Crystal record: Ga3B3N4Sb2 (P3m1)

This crystal was built from Al3B3N4P2 (P3m1; itself made from BN by substitution) by replacing Al by Ga, then replacing P by Sb.

Method
Structure relaxed by rev-vdW-DF2 in the program Quantum ESPRESSO.

Computing times, on virtual CPUs of a shared server
Method | k-points | One run
rev-vdW-DF2 (Quantum ESPRESSO) | 13×13×2 | 5.2 min on 8 CPUs
rSCAN (VASP) | 13×13×2 | not given
One run is the wall time to compute the 12-atom cell from scratch, at fixed geometry with those k-points, plus any analysis of its bands, orbitals and charges, which differs between methods.

A machine-learned potential finds that this structure, once disturbed, distorts and gains at least 523 meV per atom. The density of states is a broadened average over interpolated bands, and can be 20% or more from the value at the Fermi level itself.

Structure
The crystal is trigonal (P3m1). Its primitive cell in POSCAR format:
Ga3B3N4Sb2
1.0
2.9325 0 0
-1.4663 2.5396 0
0 0 23.9018
B N Ga Sb
3 4 3 2
Direct
0.3333 0.6667 0.238
0.3333 0.6667 0.5914
0.3333 0.6667 0.4571
0 0 0.4562
0.6667 0.3333 0.5905
0 0 0.7198
0.6667 0.3333 0.8545
0.3333 0.6667 0.1485
0.3333 0.6667 0.8774
0.3333 0.6667 0.7397
0 0 0.0142
0.6667 0.3333 0.3126

Properties
Method | Formation energy (eV/atom) | Volume per atom (Å³) | Density of states within 0.4 eV of E_F (states/eV per atom)
rev-vdW-DF2 | 0.371 | 14.83 | 0.19

It has no band gap in rev-vdW-DF2.

Stability
In rev-vdW-DF2 it is unstable against its elements.